Relaxed structures: LaCrGe3

In LaCrGe3, every Cr atom was replaced by Ti, V or Mo. Each began in the structure of LaCrGe3, and the atoms and the lattice relaxed within its symmetry.

LaCrGe3 (P63/mmc), spin-polarized, relaxed in SCAN (VASP) (doubtful):
{"group": "P6_3/mmc", "cell": {"a": 6.149, "c": 5.78}, "sites": [["Cr", "2a", 0, 0, 0], ["Ge", "6h", 0.1929, 0.3858, 0.25], ["La", "2d", "1/3", "2/3", 0.75]]}

LaTiGe3 (P63/mmc), relaxed in PBE (VASP):
{"group": "P6_3/mmc", "cell": {"a": 6.342, "c": 5.924}, "sites": [["Ge", "6h", 0.197, 0.3939, 0.25], ["La", "2d", "1/3", "2/3", 0.75], ["Ti", "2a", 0, 0, 0]]}

LaVGe3 (P63/mmc), relaxed in PBE (VASP):
{"group": "P6_3/mmc", "cell": {"a": 6.308, "c": 5.666}, "sites": [["Ge", "6h", 0.1936, 0.3872, 0.25], ["La", "2d", "1/3", "2/3", 0.75], ["V", "2a", 0, 0, 0]]}

LaMoGe3 (P63/mmc), relaxed in SCAN (VASP):
{"group": "P6_3/mmc", "cell": {"a": 6.268, "c": 5.743}, "sites": [["Ge", "6h", 0.1979, 0.3958, 0.25], ["La", "2d", "1/3", "2/3", 0.75], ["Mo", "2a", 0, 0, 0]]}

LaMoGe3 (P63/mmc), held on the lattice of LaCrGe3, relaxed in PBE (VASP):
{"group": "P6_3/mmc", "cell": {"a": 6.208, "c": 5.759}, "sites": [["Ge", "6h", 0.198, 0.396, 0.25], ["La", "2d", "1/3", "2/3", 0.75], ["Mo", "2a", 0, 0, 0]]}
